Relaxed structures: Ti3Pt2NiSi3

In Ti3Pt2NiSi3, every Ti atom was replaced by Zr or Hf. Each began in the structure of Ti3Pt2NiSi3, and the atoms and the lattice relaxed within its symmetry.

Zr3Pt2NiSi3 (Imm2), relaxed in PBEsol (VASP):
{"group": "Imm2", "cell": {"a": 4.219, "b": 12.654, "c": 5.986}, "sites": [["Ni", "2b", 0, 0.5, 0.2484], ["Pt", "4d", 0, 0.1653, 0.2507], ["Si", "2a", 0, 0, 0.9987], ["Si", "4d", 0, 0.3357, 0.0012], ["Zr", "2a", 0, 0, 0.5208], ["Zr", "4d", 0, 0.3392, 0.4891]]}

Hf3Pt2NiSi3 (Imm2), relaxed in PBEsol (VASP):
{"group": "Imm2", "cell": {"a": 4.193, "b": 12.571, "c": 5.953}, "sites": [["Hf", "2a", 0, 0, 0.5195], ["Hf", "4d", 0, 0.3389, 0.4898], ["Ni", "2b", 0, 0.5, 0.2483], ["Pt", "4d", 0, 0.1654, 0.2506], ["Si", "2a", 0, 0, 0.9957], ["Si", "4d", 0, 0.3365, 0.0028]]}

Zr3Pt2NiSi3 (Imm2), held on the lattice of Ti3Pt2NiSi3, relaxed in r2SCAN (VASP):
{"group": "Imm2", "cell": {"a": 4.071, "b": 12.214, "c": 5.79}, "sites": [["Ni", "2b", 0, 0.5, 0.2476], ["Pt", "4d", 0, 0.1651, 0.2511], ["Si", "2a", 0, 0, 0.9996], ["Si", "4d", 0, 0.3357, 0.0009], ["Zr", "2a", 0, 0, 0.5246], ["Zr", "4d", 0, 0.3403, 0.4871]]}

Zr3Pt2NiSi3 (Imm2), held on the lattice of Ti3Pt2NiSi3, relaxed in PBEsol (VASP):
{"group": "Imm2", "cell": {"a": 4.05, "b": 12.149, "c": 5.763}, "sites": [["Ni", "2b", 0, 0.5, 0.2475], ["Pt", "4d", 0, 0.1651, 0.2511], ["Si", "2a", 0, 0, 0.9989], ["Si", "4d", 0, 0.3358, 0.0013], ["Zr", "2a", 0, 0, 0.5243], ["Zr", "4d", 0, 0.3402, 0.4873]]}
